Sc4Y4As4Bi3Sb (R3m)

This crystal was built from LaYAsSb (R3m) by replacing La by Sc, then replacing 75% of the Sb by Bi in an ordered pattern.

Our DFT code relaxed the cell in r2SCAN, with our DFT code's soft PAW datasets, plane waves to 500 eV, Gaussian smearing of 0.1 eV. A copy was also relaxed with PBEsol (our DFT code) and the machine-learned potential PET-OMat-S.

Computing times, on virtual CPUs of a shared AMD EPYC server
Method | k-points | One run
r2SCAN (our DFT code) | 6×6×6 | 3 min on 2 CPUs
r2SCAN (VASP) | 6×6×6 | not given
PBEsol (our DFT code) | 6×6×6 | 2.2 min on 2 CPUs
SCAN+rVV10 (VASP) | 6×6×6 | not given
r2SCAN+SOC (our DFT code) | 6×6×6 | 3 min on 8 CPUs
HSE06 (our DFT code) | 6×6×6 | 1.8 min on 16 CPUs
PET-OMat-S | n/a | under 1 s on 1 CPU
One run is the wall time to compute the 16-atom cell from scratch, at fixed geometry with those k-points, plus any analysis of its bands, orbitals and charges, which differs between methods.

Property | r2SCAN | PBEsol | PET-OMat-S
Formation energy (eV/atom) | −1.361 | −1.178 | −1.120
Volume per atom (Å³) | 25.55 | 24.59 | 25.73
Bulk modulus (GPa) | n/a | 74 | 65
Shear modulus (GPa) | n/a | 41 | 35
Debye temperature from elasticity (K) | n/a | 280 | 262

It has no band gap in r2SCAN. It has none in HSE06 either.

At 0 K, PBEsol finds no imaginary vibration at the zone centre.

The crystal is trigonal (R3m). Its primitive cell in POSCAR format:
Sc4Y4As4Bi3Sb
1.0
-4.1434 7.1766 0
-4.1434 -7.1766 0
4.1434 -2.3922 6.8735
As Y Bi Sb Sc
4 4 3 1 4
Direct
0.5202 0.2601 0.7804
0.5205 0.7603 0.7808
0.0202 0.2601 0.7804
0.0202 0.7601 0.7804
0.0282 0.0141 0.5423
0.0254 0.5127 0.5404
0.5277 0.0149 0.5404
0.5277 0.5127 0.5404
0.0005 0.2501 0.251
0.0005 0.7504 0.251
0.5009 0.7504 0.251
0.5016 0.2508 0.2524
0.0005 0.0003 0.9956
0.9957 0.4978 0.9935
0.4954 0.0003 0.9956
0.4954 0.4951 0.9956